Relaxed structures: Cd3S2Se

One point defect at a time was put into Cd3S2Se: S vacancy (site 2 of 2); Cd interstitial. The perfect cell has 24 atoms. Its lattice was held, and the atoms relaxed.

Cd3S2Se (P3m1), relaxed in PBE (Quantum ESPRESSO):
{"group": "P3m1", "cell": {"a": 4.259, "c": 10.448}, "sites": [["Cd", "1a", 0, 0, 0.009], ["Cd", "1b", "1/3", "2/3", 0.3333], ["Cd", "1c", "2/3", "1/3", 0.6571], ["S", "1b", "1/3", "2/3", 0.087], ["S", "1c", "2/3", "1/3", 0.4114], ["Se", "1a", 0, 0, 0.7522]]}

A neutral S vacancy (site 2 of 2) in Cd3S2Se (P3m1), 24-atom cell, relaxed in PBE (Quantum ESPRESSO):
23
Lattice="8.5179 0 0 -4.2589 7.3767 0 0 0 10.4483" pbc="T T T"
Cd -0.001 7.303 0.019
Cd -0.002 0.605 0.524
S -2.158 6.221 0.938
S 2.155 6.218 0.936
S 4.256 2.415 0.96
Cd -0.001 2.203 2.947
Cd -2.07 6.063 3.52
Cd 2.065 6.064 3.518
Cd 4.257 2.404 3.617
S -0.002 4.659 4.179
S 2.102 1.158 4.292
S 6.412 1.158 4.291
S 4.256 4.896 4.357
Cd -0.003 4.855 6.752
Cd 2.051 1.138 6.855
Cd 6.46 1.137 6.854
Cd 4.254 5.007 6.933
Se 2.122 3.644 7.842
Se 6.388 3.645 7.837
Se -0.003 7.317 7.785
Se -0.003 0.037 8.127
Cd 2.425 3.908 10.444
Cd 6.072 3.92 10.434

A neutral Cd interstitial in Cd3S2Se (P3m1), 24-atom cell, spin-polarized, relaxed in PBE (Quantum ESPRESSO):
{"group": "P3m1", "cell": {"a": 8.518, "c": 10.448}, "sites": [["Cd", "1a", 0, 0, 0.6278], ["Cd", "1a", 0, 0, 0.8999], ["Cd", "1b", "1/3", "2/3", 0.3455], ["Cd", "1c", "2/3", "1/3", 0.0114], ["Cd", "3d", 0.1715, 0.343, 0.0197], ["Cd", "3d", 0.342, 0.171, 0.3349], ["Cd", "3d", 0.502, 0.0041, 0.6559], ["S", "1a", 0, 0, 0.3929], ["S", "1b", "1/3", "2/3", 0.0957], ["S", "3d", 0.3424, 0.1712, 0.0923], ["S", "3d", 0.5001, 0.0001, 0.4127], ["Se", "1c", "2/3", "1/3", 0.7544], ["Se", "3d", 0.1678, 0.3356, 0.7458]]}
